Relaxed structures: K2PtH4

Films of K2PtH4 with (100) faces were cut to different thicknesses. Each has the bulk's composition, and bare surfaces. Indices refer to the conventional cell of the ordered crystal (I4/mmm). The in-plane lattice was held at the bulk's, and all atoms relaxed.

K2PtH4 (I4/mmm), relaxed in PBEsol (GPAW):
{"group": "I4/mmm", "cell": {"a": 5.669, "c": 7.658}, "sites": [["H", "8h", 0.2058, 0.2058, 0], ["K", "4d", 0, 0.5, 0.25], ["Pt", "2a", 0, 0, 0]]}

The (100) surface of K2PtH4 (I4/mmm), 5.7 Å film, relaxed in PBEsol (GPAW):
14
Lattice="5.6687 0 0 0 7.6579 0 0 0 18.1681" pbc="T T F"
H 1.739 3.829 6.725
H 3.929 3.829 6.725
K 0 2.056 7.712
K 0 5.602 7.712
Pt 2.834 3.829 7.938
H 1.196 0 9.066
H 4.472 0 9.066
H 1.638 3.829 9.102
H 4.031 3.829 9.102
Pt 0 0 10.23
K 2.834 1.773 10.456
K 2.834 5.885 10.456
H 1.095 0 11.443
H 4.574 0 11.443

The (100) surface of K2PtH4 (I4/mmm), 8.5 Å film, relaxed in PBEsol (GPAW):
21
Lattice="5.6687 0 0 0 7.6579 0 0 0 21.0025" pbc="T T F"
H 1.722 3.829 6.561
H 3.947 3.829 6.561
K 0 2.053 7.729
K 0 5.605 7.729
Pt 2.834 3.829 7.762
H 1.646 3.829 8.928
H 4.023 3.829 8.928
H 1.16 0 9.325
H 4.509 0 9.325
Pt 0 0 10.501
K 2.834 1.929 10.501
K 2.834 5.729 10.501
H 1.16 0 11.678
H 4.509 0 11.678
H 1.646 3.829 12.074
H 4.023 3.829 12.074
Pt 2.834 3.829 13.241
K 0 2.053 13.273
K 0 5.605 13.273
H 1.722 3.829 14.442
H 3.947 3.829 14.442

The (100) surface of K2PtH4 (I4/mmm), 11.3 Å film, relaxed in PBEsol (GPAW):
28
Lattice="5.6687 0 0 0 7.6579 0 0 0 23.8369" pbc="T T F"
H 1.728 3.829 6.606
H 3.94 3.829 6.606
K 0 2.054 7.705
K 0 5.604 7.705
Pt 2.834 3.829 7.811
H 1.641 3.829 8.975
H 4.028 3.829 8.975
H 1.175 0 9.203
H 4.494 0 9.203
Pt 0 0 10.368
K 2.834 1.923 10.53
K 2.834 5.735 10.53
H 1.152 0 11.546
H 4.517 0 11.546
H 1.683 3.829 12.291
H 3.986 3.829 12.291
K 0 1.906 13.307
K 0 5.752 13.307
Pt 2.834 3.829 13.469
H 1.66 3.829 14.634
H 4.009 3.829 14.634
H 1.193 0 14.862
H 4.475 0 14.862
Pt 0 0 16.026
K 2.834 1.775 16.132
K 2.834 5.883 16.132
H 1.106 0 17.231
H 4.563 0 17.231

The (100) surface of K2PtH4 (I4/mmm), 14.2 Å film, relaxed in PBEsol (GPAW):
35
Lattice="5.6687 0 0 0 7.6579 0 0 0 26.6713" pbc="T T F"
H 1.726 3.829 6.563
H 3.943 3.829 6.563
K 0 2.054 7.693
K 0 5.604 7.693
Pt 2.834 3.829 7.766
H 1.643 3.829 8.931
H 4.026 3.829 8.931
H 1.168 0 9.229
H 4.5 0 9.229
Pt 0 0 10.398
K 2.834 1.924 10.491
K 2.834 5.734 10.491
H 1.156 0 11.575
H 4.513 0 11.575
H 1.666 3.829 12.171
H 4.003 3.829 12.171
K 0 1.908 13.336
Pt 2.834 3.829 13.336
K 0 5.75 13.336
H 1.666 3.829 14.501
H 4.003 3.829 14.501
H 1.156 0 15.096
H 4.513 0 15.096
K 2.834 1.924 16.18
K 2.834 5.734 16.18
Pt 0 0 16.273
H 1.168 0 17.443
H 4.5 0 17.443
H 1.643 3.829 17.74
H 4.026 3.829 17.74
Pt 2.834 3.829 18.905
K 0 2.054 18.979
K 0 5.604 18.979
H 1.726 3.829 20.108
H 3.943 3.829 20.108
